Tetragonal Au4Cu from first principles

The starting structure is a calculated one from the Alexandria database (agm003194953).

Structure relaxed by PBEsol in our DFT code. Relaxed separately: the machine-learned potential PET-OMat-S.

Computing times, on virtual CPUs of a shared AMD EPYC server
Method | k-points | One run
PBEsol (our DFT code) | 10×10×10 | 60 s on 1 CPU
r2SCAN (GPAW) | 10×10×10 | not given
TM (VASP) | 10×10×10 | not given
HSE06 (our DFT code) | 10×10×10 | 52 s on 12 CPUs
PET-OMat-S | n/a | under 1 s on 1 CPU
One run is the wall time to compute the 5-atom cell from scratch, at fixed geometry with those k-points, plus any analysis of its bands, orbitals and charges, which differs between methods.

PBEsol: This metal's shear constants change too much with the k-mesh or smearing to give. The density of states is a broadened average over interpolated bands, and can be 20% or more from the value at the Fermi level itself.

The crystal is tetragonal (I4/m). Its primitive cell in fractional coordinates:
a, b, c = 4.936, 4.936, 4.936 Å; α, β, γ = 98.93°, 98.93°, 133.59°
Cu 0 0 0
Au 0.5993 0.7938 0.3931
Au 0.4007 0.2062 0.6069
Au 0.7938 0.4008 0.1945
Au 0.2062 0.5992 0.8055

Formation energy (eV/atom): PBEsol gives −0.009, PET-OMat-S gives −0.021
Volume per atom (Å³): PBEsol gives 16.01, PET-OMat-S gives 16.85
Bulk modulus (GPa): PBEsol gives 173, PET-OMat-S gives 134
Density of states at E_F (states/eV per atom): PBEsol gives 0.29
Highest phonon at Γ (cm⁻¹): PBEsol gives 154, PET-OMat-S gives 139

It has no band gap in PBEsol. It has none in HSE06 either.

A sample of this composition has been made, with a cell that fits Fm-3m (Lu et al., 1966).

At 0 K, PBEsol finds no imaginary vibration at the zone centre.